La2Pt4Zn3Ag (C222)

La2Pt4Zn3Ag was built from LaPt2Zn2 (I4/mmm) by replacing 25% of the Zn by Ag in an ordered pattern.

The geometry is from r2SCAN (500 eV cutoff) under symmetry constraints. Values from the hybrid HSE06 and PBEsol follow a separate relaxation.

Computing times, on virtual CPUs of a shared AMD EPYC server
Method | k-points | One run
r2SCAN | 6×6×6 | 1.7 min on 1 CPU
PBEsol | 6×6×6 | 62 s on 1 CPU
r2SCAN+D3(BJ) | 6×6×6 | 76 s on 2 CPUs
HSE06 | 6×6×6 | 75 s on 8 CPUs
One run is the wall time to compute the 10-atom cell from scratch, at fixed geometry with those k-points, plus any analysis of its bands, orbitals and charges, which differs between methods.

HSE06 tends to make a metal's bands too wide and its moments too large, so a GGA is often nearer to measurement. The density of states is a broadened average over interpolated bands, and can be 20% or more from the value at the Fermi level itself.

The crystal is orthorhombic (C222). Its primitive cell in JSON:
{"lattice_angstrom": [[4.0434, 4.0434, 0.0], [-4.0238, 4.0238, 0.0], [-2.0217, -2.0217, 6.0832]], "species": ["Ag", "Zn", "Zn", "Zn", "La", "La", "Pt", "Pt", "Pt", "Pt"], "fractional": [[0.5, 0.25, 0.5], [0.0, 0.75, 0.5], [0.0, 0.25, 0.5], [0.5, 0.75, 0.5], [0.0, 0.0051, 0.0], [0.5, 0.4949, 0.0], [0.9055, 0.5151, 0.779], [0.3735, 0.9849, 0.779], [0.6265, 0.9849, 0.221], [0.0945, 0.5151, 0.221]]}

Property | r2SCAN | HSE06 | PBEsol
Formation energy (eV/atom) | −0.819 | −0.846 | −0.698
Volume per atom (Å³) | 19.79 | 19.98 | 19.25
Bulk modulus (GPa) | n/a | n/a | 117
Density of states within 0.4 eV of E_F (states/eV per atom) | 0.41 | 0.35 | 0.43

It has no band gap in r2SCAN. It has none in HSE06 either.

At 0 K, r2SCAN finds no imaginary vibration at the zone centre. Its r2SCAN energy of mixing from LaPt2Zn2 and LaPt2Ag2 in the I4/mmm structure is +7 meV/atom.